Relaxed structures: PtInAl

One point defect at a time was put into strained PtInAl: Al vacancy; In vacancy; Pt-on-In antisite. The perfect cell has 24 atoms. Its lattice was held, and the atoms relaxed.

PtInAl (I-4m2), under +3.6% of biaxial strain in the (001) plane, relaxed in PBEsol (VASP):
{"group": "I-4m2", "cell": {"a": 4.51, "c": 5.909}, "sites": [["Al", "2d", 0, 0.5, 0.75], ["In", "2c", 0, 0.5, 0.25], ["Pt", "2a", 0, 0, 0]]}

A neutral Al vacancy in PtInAl (I-4m2), under +3.6% of biaxial strain in the (001) plane, 24-atom cell, relaxed in PBEsol (VASP):
{"group": "I-4m2", "cell": {"a": 9.02, "c": 11.819}, "sites": [["Al", "2a", 0, 0, 0], ["Al", "4f", 0, 0.5, 0.503], ["Al", "8h", 0.2488, 0.2512, 0.75], ["In", "2c", 0, 0.5, 0.25], ["In", "2d", 0, 0.5, 0.75], ["In", "4e", 0, 0, 0.2629], ["In", "8g", 0.2457, 0.2457, 0.5], ["Pt", "8i", 0, 0.2474, 0.8739], ["Pt", "8i", 0, 0.2618, 0.3707]]}

A neutral In vacancy in PtInAl (I-4m2), under +3.6% of biaxial strain in the (001) plane, 24-atom cell, relaxed in PBEsol (VASP):
{"group": "I-4m2", "cell": {"a": 9.02, "c": 11.819}, "sites": [["Al", "2a", 0, 0, 0], ["Al", "2b", 0, 0, 0.5], ["Al", "4f", 0, 0.5, 0.0133], ["Al", "8h", 0.2439, 0.2561, 0.25], ["In", "2d", 0, 0.5, 0.75], ["In", "4e", 0, 0, 0.2484], ["In", "8g", 0.2489, 0.2489, 0], ["Pt", "8i", 0, 0.2482, 0.3755], ["Pt", "8i", 0, 0.2498, 0.875]]}

A neutral Pt-on-In antisite in PtInAl (I-4m2), under +3.6% of biaxial strain in the (001) plane, 24-atom cell, relaxed in PBEsol (VASP):
{"group": "I-4m2", "cell": {"a": 9.02, "c": 11.819}, "sites": [["Al", "2a", 0, 0, 0], ["Al", "2b", 0, 0, 0.5], ["Al", "4f", 0, 0.5, 0.5118], ["Al", "8h", 0.2452, 0.2548, 0.75], ["In", "2c", 0, 0.5, 0.25], ["In", "4e", 0, 0, 0.2511], ["In", "8g", 0.248, 0.248, 0], ["Pt", "2d", 0, 0.5, 0.75], ["Pt", "8i", 0, 0.2503, 0.3765], ["Pt", "8i", 0, 0.2512, 0.8714]]}
